Relaxed structures: Y2NiP

Films of Y2NiP were cut with (010) or (110) faces. Each has the bulk's composition, and bare surfaces. Indices refer to the conventional cell of the ordered crystal (Amm2). The in-plane lattice was held at the bulk's, and all atoms relaxed.

Y2NiP (Amm2), relaxed in PBEsol (VASP):
{"group": "Amm2", "cell": {"a": 3.932, "b": 3.859, "c": 10.324}, "sites": [["Ni", "2a", 0, 0, 0.707], ["P", "2b", 0.5, 0, 0.5698], ["Y", "2a", 0, 0, 0.0001], ["Y", "2b", 0.5, 0, 0.2799]]}

Y2NiP (Amm2), relaxed in WC (SIESTA):
{"group": "Amm2", "cell": {"a": 3.935, "b": 3.861, "c": 10.336}, "sites": [["Ni", "2a", 0, 0, 0.7078], ["P", "2b", 0.5, 0, 0.5697], ["Y", "2a", 0, 0, 0.999], ["Y", "2b", 0.5, 0, 0.2802]]}

The (010) surface of Y2NiP (Amm2), 11.6 Å film, relaxed in r2SCAN (VASP):
24
Lattice="10.45 0 0 0 3.98 0 0 0 22.6452" pbc="T T F"
Y 5.124 0 6.391
Ni 1.908 0 6.532
Y 8.312 1.99 6.528
P 0.841 1.99 6.556
Ni 7.424 0 8.21
P 5.934 1.99 8.256
Y 0.067 0 8.484
Y 2.908 1.99 8.464
Y 5.216 0 10.239
Y 8.146 1.99 10.292
Ni 2.192 0 10.5
P 0.731 1.99 10.456
Ni 7.417 0 12.145
P 5.956 1.99 12.189
Y 10.441 0 12.406
Y 2.921 1.99 12.354
Y 5.292 0 14.161
Y 8.133 1.99 14.181
Ni 2.199 0 14.435
P 0.709 1.99 14.389
Ni 7.133 0 16.113
Y 3.087 1.99 16.117
P 6.066 1.99 16.089
Y 10.349 0 16.254

The (010) surface of Y2NiP (Amm2), 11.6 Å film, relaxed in PBEsol (VASP):
24
Lattice="10.3246 0 0 0 3.9321 0 0 0 22.6452" pbc="T T F"
Ni 1.937 0 6.538
Y 5.014 0 6.461
P 0.868 1.966 6.588
Y 8.199 1.966 6.619
Ni 7.286 0 8.253
P 5.857 1.966 8.306
Y 0.073 0 8.499
Y 2.897 1.966 8.512
Y 5.157 0 10.265
Y 8.069 1.966 10.296
Ni 2.136 0 10.499
P 0.725 1.966 10.452
Ni 7.298 0 12.146
P 5.887 1.966 12.193
Y 2.906 1.966 12.349
Y 10.319 0 12.38
Y 5.235 0 14.146
Y 8.059 1.966 14.134
P 0.695 1.966 14.339
Ni 2.124 0 14.392
Y 3.037 1.966 16.027
Ni 7.099 0 16.107
P 6.031 1.966 16.057
Y 10.177 0 16.184

The (010) surface of Y2NiP (Amm2), 11.6 Å film, relaxed in WC (SIESTA):
24
Lattice="10.3369 0 0 0 3.9342 0 0 0 22.6452" pbc="T T F"
Y 5.008 0 6.462
Ni 1.984 0 6.587
P 0.859 1.967 6.56
Y 8.2 1.967 6.611
Ni 7.309 0 8.25
P 5.867 1.967 8.314
Y 0.054 0 8.489
Y 2.894 1.967 8.502
Y 5.151 0 10.276
Y 8.072 1.967 10.299
P 0.723 1.967 10.445
Ni 2.154 0 10.495
Ni 7.322 0 12.15
P 5.892 1.967 12.2
Y 2.904 1.967 12.346
Y 10.319 0 12.369
Y 8.062 1.967 14.143
Y 5.223 0 14.156
P 0.698 1.967 14.331
Ni 2.141 0 14.395
Y 3.031 1.967 16.034
Ni 7.152 0 16.058
P 6.027 1.967 16.085
Y 10.177 0 16.183

The (110) surface of Y2NiP (Amm2), 8.3 Å film, relaxed in r2SCAN (VASP):
24
Lattice="5.5758 0 0 0 10.45 0 0 0 19.8859" pbc="T T F"
Y 4.243 2.96 6.576
Y 1.414 5.268 6.579
P 4.203 5.884 6.592
Ni 1.408 2.428 6.807
P 5.474 0.68 7.745
Ni 2.739 7.367 7.845
Y 2.683 10.441 7.786
Y 5.492 8.102 7.897
Ni 4.075 2.152 9.21
Y 4.131 5.152 9.33
P 1.317 5.905 9.315
Y 1.305 2.912 9.357
Y 2.688 8.137 10.528
P 2.676 0.68 10.571
Y 5.437 10.377 10.556
Ni 5.493 7.377 10.676
Ni 1.253 2.142 12.041
Y 4.077 2.877 11.989
Y 1.309 5.216 12.1
P 4.095 5.905 12.141
Ni 2.585 7.653 13.078
Y 2.579 0.043 13.307
P 5.365 0.659 13.294
Y 5.326 8.185 13.31

The (110) surface of Y2NiP (Amm2), 8.3 Å film, relaxed in PBEsol (VASP):
24
Lattice="5.5091 0 0 0 10.3246 0 0 0 19.8859" pbc="T T F"
Y 4.175 2.937 6.609
Y 1.381 5.203 6.617
P 4.141 5.827 6.628
Ni 1.366 2.371 6.833
P 5.407 0.683 7.773
Y 2.644 10.312 7.813
Ni 2.7 7.264 7.867
Y 5.421 8.013 7.93
Ni 4.024 2.108 9.2
Y 4.069 5.088 9.339
P 1.294 5.847 9.318
Y 1.283 2.89 9.363
Y 2.662 8.053 10.523
Y 5.385 10.25 10.547
P 2.651 0.684 10.568
Ni 5.431 7.27 10.686
Ni 1.245 2.102 12.019
Y 4.033 2.851 11.956
Y 1.301 5.149 12.073
P 4.048 5.845 12.113
Ni 2.579 7.533 13.053
Y 2.564 0.041 13.268
P 5.313 0.664 13.258
Y 5.279 8.099 13.277

The (110) surface of Y2NiP (Amm2), 8.3 Å film, relaxed in WC (SIESTA):
24
Lattice="5.5125 0 0 0 10.3369 0 0 0 19.8859" pbc="T T F"
Y 4.166 2.949 6.625
Y 1.385 5.208 6.632
P 4.142 5.834 6.617
Ni 1.379 2.38 6.851
P 5.405 0.671 7.749
Y 2.642 10.309 7.807
Ni 2.697 7.289 7.872
Y 5.42 8.022 7.936
Ni 4.032 2.112 9.199
Y 4.067 5.095 9.342
P 1.294 5.847 9.33
Y 1.287 2.897 9.362
Y 2.661 8.065 10.523
Y 5.393 10.263 10.544
P 2.653 0.679 10.556
Ni 5.428 7.28 10.687
Ni 1.251 2.12 12.014
Y 4.04 2.853 11.95
Y 1.305 5.141 12.078
P 4.055 5.839 12.137
Ni 2.568 7.548 13.035
Y 2.562 0.04 13.254
P 5.318 0.666 13.269
Y 5.294 8.118 13.261
